Relaxed structures: Cs6Na3Ir3OCl17

A second O atom was put on Cl sites at different distances from the first, in O-doped Cs2NaIrCl6. All runs used one cell of 30 atoms, in which the atoms and the lattice relaxed.

Cs6Na3Ir3OCl17 (P1), spin-polarized, relaxed in HSE06:
30
Lattice="7.5049 0.1084 6.7984 -3.5188 6.4422 6.6478 -3.5472 -6.2734 6.4757" pbc="T T T"
Ir 0.103 0.052 3.365
O 1.412 0.806 4.474
Cl 0.071 -1.881 4.714
Cl -1.58 1.008 4.719
Na 0.373 0.2 6.521
Na -3.492 6.426 6.672
Cl -3.448 -4.305 8.449
Cl -1.393 -0.796 8.528
Cl 0.271 2.084 8.548
Cs -3.439 2.253 8.506
Cl 1.926 -0.804 8.576
Cl -1.759 5.524 8.634
Cl 5.885 -0.832 8.733
Cs 3.948 2.276 8.743
Cs 0.093 -4.163 8.806
Ir 0.245 0.165 9.926
Cs -3.447 -1.989 11.158
Cl -5.453 1.09 11.15
Cl 0.216 -1.745 11.329
Cl -1.439 1.127 11.277
Cl 1.894 1.132 11.321
Cl 2.231 -5.267 11.386
Cs 3.902 -1.966 11.363
Cs 0.193 4.378 11.437
Cl 3.949 4.574 11.522
Na 0.241 0.216 13.283
Cl 2.003 -0.722 15.215
Cl 0.313 2.146 15.249
Cl -1.331 -0.751 15.289
Ir 0.358 0.225 16.621

Cs6Na3Ir3OCl17 (P1), spin-polarized, relaxed in PBEsol:
30
Lattice="7.3109 0.1299 6.7439 -3.4027 6.2506 6.5902 -3.4581 -6.0857 6.403" pbc="T T T"
Ir 0.099 0.052 3.321
O 1.422 0.817 4.423
Cl 0.057 -1.869 4.664
Cl -1.578 0.999 4.666
Na 0.395 0.22 6.455
Na -3.367 6.214 6.606
Cl -3.37 -4.133 8.33
Cl -1.368 -0.785 8.441
Cs -3.332 2.174 8.419
Cl 1.93 -0.785 8.506
Cl 0.271 2.091 8.472
Cl -1.655 5.326 8.546
Cs 0.084 -4.032 8.74
Cl 5.696 -0.809 8.658
Cs 3.843 2.237 8.656
Ir 0.251 0.18 9.839
Cs -3.317 -1.976 11.042
Cl -5.24 1.063 11.043
Cl 0.228 -1.714 11.241
Cl -1.435 1.131 11.173
Cl 1.884 1.156 11.224
Cl 2.143 -5.066 11.291
Cs 3.791 -1.89 11.274
Cs 0.182 4.309 11.341
Cl 3.868 4.398 11.424
Na 0.243 0.247 13.167
Cl 2.01 -0.703 15.071
Cl 0.334 2.159 15.122
Cl -1.315 -0.724 15.151
Ir 0.374 0.237 16.472

Cs6Na3Ir3OCl17 (P1), spin-polarized, relaxed in r2SCAN:
30
Lattice="7.4145 0.1426 6.6456 -3.443 6.3326 6.4956 -3.5084 -6.16 6.3011" pbc="T T T"
Ir 0.101 0.056 3.278
O 1.421 0.823 4.378
Cl 0.064 -1.89 4.624
Cl -1.601 1.017 4.625
Na 0.36 0.206 6.375
Na -3.41 6.305 6.515
Cl -3.414 -4.175 8.185
Cs -3.383 2.214 8.168
Cl -1.4 -0.793 8.305
Cl 1.953 -0.799 8.345
Cl 0.272 2.123 8.315
Cs 3.907 2.271 8.413
Cl -1.668 5.404 8.407
Cs 0.111 -4.058 8.467
Cl 5.767 -0.812 8.505
Ir 0.257 0.187 9.689
Cl -5.307 1.088 10.888
Cs -3.356 -1.997 11.006
Cl -1.442 1.157 11.032
Cl 2.172 -5.104 11.135
Cl 0.241 -1.738 11.094
Cl 1.924 1.178 11.064
Cs 3.859 -1.897 11.221
Cs 0.206 4.386 11.314
Cl 3.931 4.471 11.288
Na 0.261 0.251 12.964
Cl 2.044 -0.704 14.82
Cl -1.33 -0.724 14.905
Cl 0.346 2.2 14.859
Ir 0.386 0.257 16.222

Cs6Na3Ir3OCl17 (P1), spin-polarized, relaxed in r2SCAN+D3(BJ):
30
Lattice="7.3118 0.1491 6.5086 -3.3976 6.2466 6.3723 -3.4665 -6.0677 6.1705" pbc="T T T"
Ir 0.098 0.058 3.21
O 1.422 0.834 4.301
Cl -1.611 1.021 4.542
Cl 0.063 -1.89 4.551
Na 0.346 0.209 6.256
Na -3.361 6.219 6.39
Cs -3.349 2.186 7.915
Cl -3.376 -4.075 7.995
Cl -1.421 -0.791 8.128
Cl 0.257 2.135 8.136
Cs 3.845 2.244 8.144
Cs 0.117 -3.983 8.188
Cl 1.946 -0.798 8.168
Cl -1.62 5.314 8.231
Cl 5.654 -0.81 8.322
Ir 0.245 0.192 9.497
Cl -5.206 1.094 10.682
Cl -1.459 1.166 10.829
Cl 2.108 -4.999 10.914
Cs -3.303 -1.976 10.876
Cl 0.235 -1.742 10.887
Cl 1.922 1.191 10.852
Cs 3.809 -1.856 11.098
Cl 3.874 4.384 11.078
Cs 0.201 4.35 11.182
Na 0.254 0.259 12.703
Cl 2.04 -0.699 14.508
Cl 0.339 2.218 14.544
Cl -1.347 -0.719 14.593
Ir 0.375 0.268 15.894

Cs6Na3Ir3O2Cl16 (P1), close pair, spin-polarized, relaxed in HSE06:
30
Lattice="7.252 0.0797 6.4781 -3.7962 6.449 6.7361 -3.74 -6.21 6.5409" pbc="T T T"
Ir -0.013 0.031 3.437
O -1.444 0.642 4.44
O 1.364 0.615 4.431
Cl -0.064 -1.966 4.697
Na -0.223 0.247 6.414
Na -3.696 -6.118 6.588
Cl 5.573 -0.852 8.339
Cl -1.845 -0.767 8.443
Cl 1.483 -0.765 8.434
Cl -0.156 2.11 8.44
Cs -0.155 -4.068 8.523
Cs -3.844 2.323 8.542
Cl -2.088 5.5 8.607
Cl -3.777 -4.197 8.69
Cs 3.697 2.175 8.812
Ir -0.179 0.186 9.814
Cl 1.897 -5.16 11.108
Cs 3.624 -1.794 11.091
Cl -0.191 -1.737 11.194
Cl 1.472 1.139 11.223
Cl -1.843 1.151 11.187
Cs -0.201 4.456 11.332
Cs -3.829 -1.852 11.405
Cl -5.819 1.229 11.362
Cl 3.527 4.606 11.372
Na -0.217 0.196 13.172
Cl -1.882 -0.715 15.15
Cl -0.25 2.188 15.087
Cl 1.448 -0.689 15.157
Ir -0.228 0.296 16.497

Cs6Na3Ir3O2Cl16 (P1), close pair, spin-polarized, relaxed in PBEsol:
30
Lattice="7.1265 0.1172 6.4862 -3.6007 6.2639 6.6362 -3.5986 -6.0396 6.4221" pbc="T T T"
Ir -0.008 0.029 3.381
O -1.457 0.628 4.343
O 1.421 0.619 4.37
Cl -0.027 -1.948 4.662
Na -0.024 0.267 6.333
Na -3.557 -5.953 6.469
Cl 5.451 -0.825 8.304
Cl -1.697 -0.749 8.338
Cl -0.029 2.121 8.349
Cl 1.608 -0.746 8.356
Cs -3.636 2.246 8.406
Cl -3.588 -4.027 8.525
Cs -0.108 -3.969 8.504
Cl -1.915 5.307 8.495
Cs 3.663 2.169 8.688
Ir -0.054 0.208 9.714
Cl 1.902 -4.963 11.047
Cs 3.598 -1.739 11.017
Cl -0.063 -1.699 11.095
Cl -1.722 1.166 11.065
Cl 1.574 1.172 11.118
Cs -3.598 -1.812 11.196
Cl -5.504 1.191 11.156
Cs -0.11 4.401 11.273
Cl 3.573 4.448 11.307
Na -0.095 0.232 13.042
Cl -0.087 2.198 14.942
Cl -1.718 -0.697 15.012
Cl 1.604 -0.672 14.979
Ir -0.051 0.305 16.33

Cs6Na3Ir3O2Cl16 (P1), close pair, spin-polarized, relaxed in r2SCAN:
30
Lattice="7.216 0.117 6.3871 -3.6646 6.3417 6.5537 -3.6566 -6.1084 6.3395" pbc="T T T"
Ir -0.011 0.043 3.357
O -1.46 0.639 4.308
O 1.415 0.626 4.334
Cl -0.033 -1.962 4.635
Na -0.046 0.261 6.267
Na -3.626 -6.024 6.392
Cs -0.102 -4.006 8.238
Cl -1.739 -0.758 8.204
Cl 1.619 -0.756 8.218
Cl 5.501 -0.838 8.161
Cl -0.044 2.152 8.208
Cs -3.71 2.279 8.199
Cl -3.649 -4.067 8.405
Cs 3.688 2.203 8.449
Cl -1.95 5.372 8.364
Ir -0.068 0.211 9.578
Cl 1.907 -5.012 10.897
Cl -1.759 1.181 10.932
Cs 3.635 -1.752 10.973
Cl -0.077 -1.726 10.959
Cl -5.606 1.213 11.042
Cl 1.589 1.193 10.98
Cs -3.675 -1.862 11.194
Cs -0.124 4.462 11.24
Cl 3.593 4.5 11.169
Na -0.104 0.234 12.857
Cl -0.108 2.23 14.706
Cl -1.765 -0.702 14.776
Cl 1.606 -0.678 14.76
Ir -0.081 0.315 16.103

Cs6Na3Ir3O2Cl16 (P1), close pair, spin-polarized, relaxed in r2SCAN+D3(BJ):
30
Lattice="7.1124 0.1091 6.2587 -3.6282 6.2428 6.4336 -3.6171 -6.0205 6.2319" pbc="T T T"
Ir -0.015 0.058 3.291
O -1.463 0.667 4.238
O 1.405 0.656 4.268
Cl -0.036 -1.944 4.567
Na -0.058 0.271 6.163
Na -3.585 -5.938 6.28
Cs -0.1 -3.955 7.981
Cl -1.754 -0.774 8.037
Cl 5.391 -0.849 7.991
Cs -3.676 2.229 7.972
Cl 1.612 -0.768 8.056
Cl -0.059 2.148 8.06
Cl -3.613 -3.974 8.22
Cs 3.612 2.165 8.196
Cl -1.914 5.27 8.21
Ir -0.082 0.196 9.407
Cl 1.842 -4.923 10.702
Cl -1.785 1.161 10.747
Cl -0.089 -1.754 10.769
Cl 1.578 1.186 10.797
Cs 3.572 -1.726 10.86
Cl -5.516 1.197 10.862
Cl 3.526 4.385 10.965
Cs -3.64 -1.9 11.058
Cs -0.139 4.399 11.123
Na -0.123 0.212 12.62
Cl -0.126 2.217 14.421
Cl -1.794 -0.721 14.491
Cl 1.59 -0.702 14.477
Ir -0.103 0.295 15.806

Cs6Na3Ir3O2Cl16 (P1), middle pair, spin-polarized, relaxed in HSE06:
30
Lattice="7.3336 0.23 6.5846 -3.6653 6.5503 6.7931 -3.6655 -6.1058 6.3749" pbc="T T T"
Ir 0.002 0.123 3.302
O 1.321 0.843 4.425
Cl -0.033 -1.822 4.633
Cl -1.673 1.073 4.675
Na 0.228 0.266 6.464
Cl -3.656 -4.054 8.305
Cl 0.06 2.242 8.438
Cl -1.575 -0.649 8.47
Cl 5.593 -0.608 8.455
Cs -3.664 2.457 8.472
Cl 1.738 -0.631 8.556
Cs 3.676 2.509 8.642
Cl -2.028 5.717 8.696
Cs -0.024 -4.025 8.911
Ir 0.036 0.358 9.861
O 2.356 -5.211 10.863
Cs -3.654 -1.779 11.117
Cs 3.698 -1.787 11.224
Cl -5.639 1.31 11.233
Cl -1.67 1.344 11.162
Cl 0.008 -1.521 11.314
Cl 1.661 1.373 11.253
Cs -0.059 4.585 11.438
Cl 3.702 4.758 11.509
Na 3.489 -5.749 12.868
Na -0.055 0.505 13.193
Cl 1.672 -0.408 15.058
Cl -0.058 2.49 15.128
Cl -1.716 -0.392 15.186
Ir -0.024 0.584 16.52

Cs6Na3Ir3O2Cl16 (P1), middle pair, spin-polarized, relaxed in PBEsol:
30
Lattice="7.1334 0.2416 6.5235 -3.5664 6.3524 6.7502 -3.5669 -5.8848 6.299" pbc="T T T"
Ir -0.004 0.115 3.267
O 1.327 0.836 4.392
Cl -0.043 -1.824 4.581
Cl -1.681 1.041 4.633
Na 0.23 0.268 6.406
Cl -3.572 -3.847 8.205
Cl -1.572 -0.622 8.397
Cl 5.397 -0.602 8.384
Cl 0.05 2.254 8.351
Cs -3.551 2.387 8.387
Cl 1.723 -0.611 8.489
Cs 3.561 2.446 8.542
Cl -1.944 5.527 8.615
Cs -0.017 -3.85 8.836
Ir 0.031 0.39 9.777
O 2.25 -4.986 10.752
Cs -3.523 -1.754 11.022
Cs 3.55 -1.765 11.131
Cl -5.43 1.291 11.135
Cl -1.663 1.385 11.06
Cl 1.648 1.413 11.149
Cl 0.003 -1.466 11.24
Cs -0.057 4.615 11.373
Cl 3.608 4.562 11.407
Na 3.379 -5.526 12.723
Na -0.054 0.566 13.07
Cl 1.671 -0.374 14.918
Cl -1.701 -0.352 15.028
Cl -0.032 2.515 14.994
Ir -0.017 0.607 16.365

Cs6Na3Ir3O2Cl16 (P1), middle pair, spin-polarized, relaxed in r2SCAN:
30
Lattice="7.231 0.2287 6.4381 -3.6274 6.4219 6.6599 -3.6249 -5.9761 6.2417" pbc="T T T"
Ir -0.007 0.112 3.232
O 1.315 0.849 4.353
Cl -0.043 -1.841 4.562
Cl -1.711 1.061 4.587
Na 0.19 0.257 6.339
Cl -3.624 -3.922 8.098
Cl 5.465 -0.642 8.24
Cl 0.037 2.259 8.224
Cs -3.625 2.389 8.187
Cl -1.612 -0.654 8.275
Cs 3.61 2.451 8.344
Cl 1.732 -0.647 8.359
Cl -1.979 5.569 8.504
Cs -0.029 -3.911 8.618
Ir 0.018 0.369 9.653
O 2.289 -5.093 10.647
Cl -1.693 1.381 10.942
Cs -3.589 -1.781 10.995
Cl -5.53 1.299 11.025
Cl 1.659 1.405 11.029
Cs 3.6 -1.779 11.1
Cl -0.008 -1.519 11.118
Cl 3.653 4.604 11.283
Cs -0.047 4.676 11.366
Na 3.454 -5.643 12.598
Na -0.067 0.531 12.913
Cl 1.683 -0.421 14.712
Cl -1.741 -0.405 14.836
Cl -0.066 2.505 14.793
Ir -0.037 0.577 16.172

Cs6Na3Ir3O2Cl16 (P1), middle pair, spin-polarized, relaxed in r2SCAN+D3(BJ):
30
Lattice="7.1366 0.2095 6.3193 -3.5872 6.3155 6.5298 -3.5836 -5.9064 6.1485" pbc="T T T"
Ir -0.007 0.097 3.176
O 1.317 0.84 4.291
Cl -0.044 -1.856 4.503
Cl -1.721 1.049 4.514
Na 0.174 0.237 6.236
Cl -3.582 -3.863 7.96
Cs -3.588 2.319 7.969
Cl -1.631 -0.683 8.116
Cl 5.367 -0.682 8.08
Cl 0.023 2.238 8.066
Cs 3.559 2.381 8.1
Cl 1.726 -0.678 8.201
Cl -1.937 5.441 8.329
Cs -0.033 -3.867 8.384
Ir 0.008 0.343 9.483
O 2.229 -5.042 10.48
Cl -5.445 1.269 10.849
Cl -1.704 1.36 10.762
Cl 1.656 1.384 10.841
Cs -3.542 -1.782 10.892
Cl -0.015 -1.555 10.935
Cs 3.538 -1.774 10.994
Cl 3.601 4.48 11.072
Cs -0.045 4.652 11.235
Na 3.409 -5.603 12.395
Na -0.071 0.502 12.681
Cl 1.682 -0.47 14.438
Cl -1.751 -0.458 14.549
Cl -0.073 2.465 14.521
Ir -0.048 0.528 15.881

Cs6Na3Ir3O2Cl16 (P-1), far pair, spin-polarized, relaxed in HSE06:
{"group": "P-1", "cell": {"a": 9.403, "b": 9.851, "c": 10.281, "alpha": 77.94, "beta": 80.45, "gamma": 82.16}, "sites": [["Cl", "2i", 0.0643, 0.7523, 0.9004], ["Cl", "2i", 0.0853, 0.9416, 0.2518], ["Cl", "2i", 0.2435, 0.3897, 0.0896], ["Cl", "2i", 0.2533, 0.1036, 0.9534], ["Cl", "2i", 0.2659, 0.5739, 0.4382], ["Cl", "2i", 0.3925, 0.0839, 0.2397], ["Cl", "2i", 0.4252, 0.276, 0.5911], ["Cl", "2i", 0.4259, 0.5692, 0.7094], ["Cs", "2i", 0.0948, 0.4329, 0.7753], ["Cs", "2i", 0.2202, 0.8898, 0.5624], ["Cs", "2i", 0.4205, 0.7598, 0.1002], ["Ir", "1h", 0.5, 0.5, 0.5], ["Ir", "2i", 0.164, 0.1666, 0.1725], ["Na", "1a", 0, 0, 0], ["Na", "2i", 0.3056, 0.3185, 0.3544], ["O", "2i", 0.0976, 0.2156, 0.3405]]}

Cs6Na3Ir3O2Cl16 (P-1), far pair, spin-polarized, relaxed in PBEsol:
{"group": "P-1", "cell": {"a": 9.209, "b": 9.611, "c": 10.112, "alpha": 76.71, "beta": 79.92, "gamma": 81.26}, "sites": [["Cl", "2i", 0.069, 0.7487, 0.9025], ["Cl", "2i", 0.0859, 0.9348, 0.2533], ["Cl", "2i", 0.2443, 0.394, 0.0849], ["Cl", "2i", 0.2563, 0.1055, 0.9492], ["Cl", "2i", 0.2626, 0.579, 0.4358], ["Cl", "2i", 0.3974, 0.0787, 0.2372], ["Cl", "2i", 0.4234, 0.2716, 0.5976], ["Cl", "2i", 0.4236, 0.573, 0.7102], ["Cs", "2i", 0.0918, 0.4405, 0.7708], ["Cs", "2i", 0.2166, 0.8956, 0.5594], ["Cs", "2i", 0.4195, 0.7568, 0.1003], ["Ir", "1h", 0.5, 0.5, 0.5], ["Ir", "2i", 0.1638, 0.1657, 0.1712], ["Na", "1a", 0, 0, 0], ["Na", "2i", 0.3032, 0.316, 0.3574], ["O", "2i", 0.0939, 0.2134, 0.3438]]}

Cs6Na3Ir3O2Cl16 (P-1), far pair, spin-polarized, relaxed in r2SCAN:
{"group": "P-1", "cell": {"a": 9.251, "b": 9.596, "c": 10.147, "alpha": 77.77, "beta": 80.98, "gamma": 82.4}, "sites": [["Cl", "2i", 0.0688, 0.7503, 0.9016], ["Cl", "2i", 0.0865, 0.9321, 0.252], ["Cl", "2i", 0.2451, 0.3961, 0.0873], ["Cl", "2i", 0.256, 0.1044, 0.9477], ["Cl", "2i", 0.2622, 0.5783, 0.4339], ["Cl", "2i", 0.3995, 0.0801, 0.2379], ["Cl", "2i", 0.422, 0.5722, 0.7116], ["Cl", "2i", 0.4232, 0.269, 0.5941], ["Cs", "2i", 0.0864, 0.4326, 0.7663], ["Cs", "2i", 0.2231, 0.9035, 0.5628], ["Cs", "2i", 0.4156, 0.752, 0.0934], ["Ir", "1h", 0.5, 0.5, 0.5], ["Ir", "2i", 0.1651, 0.1653, 0.1717], ["Na", "1a", 0, 0, 0], ["Na", "2i", 0.308, 0.3178, 0.354], ["O", "2i", 0.0985, 0.2121, 0.3436]]}

Cs6Na3Ir3O2Cl16 (P-1), far pair, spin-polarized, relaxed in r2SCAN+D3(BJ):
{"group": "P-1", "cell": {"a": 9.114, "b": 9.45, "c": 10.006, "alpha": 77.84, "beta": 81.23, "gamma": 82.51}, "sites": [["Cl", "2i", 0.072, 0.7486, 0.903], ["Cl", "2i", 0.0865, 0.9286, 0.2536], ["Cl", "2i", 0.2461, 0.3994, 0.0847], ["Cl", "2i", 0.2581, 0.1043, 0.9446], ["Cl", "2i", 0.2593, 0.5812, 0.4322], ["Cl", "2i", 0.4031, 0.0792, 0.2384], ["Cl", "2i", 0.4196, 0.5727, 0.7143], ["Cl", "2i", 0.422, 0.2658, 0.5955], ["Cs", "2i", 0.0815, 0.431, 0.7611], ["Cs", "2i", 0.2277, 0.9095, 0.5655], ["Cs", "2i", 0.4122, 0.7487, 0.0889], ["Ir", "1h", 0.5, 0.5, 0.5], ["Ir", "2i", 0.1652, 0.1654, 0.1712], ["Na", "1a", 0, 0, 0], ["Na", "2i", 0.3087, 0.3191, 0.3533], ["O", "2i", 0.0969, 0.2131, 0.3451]]}
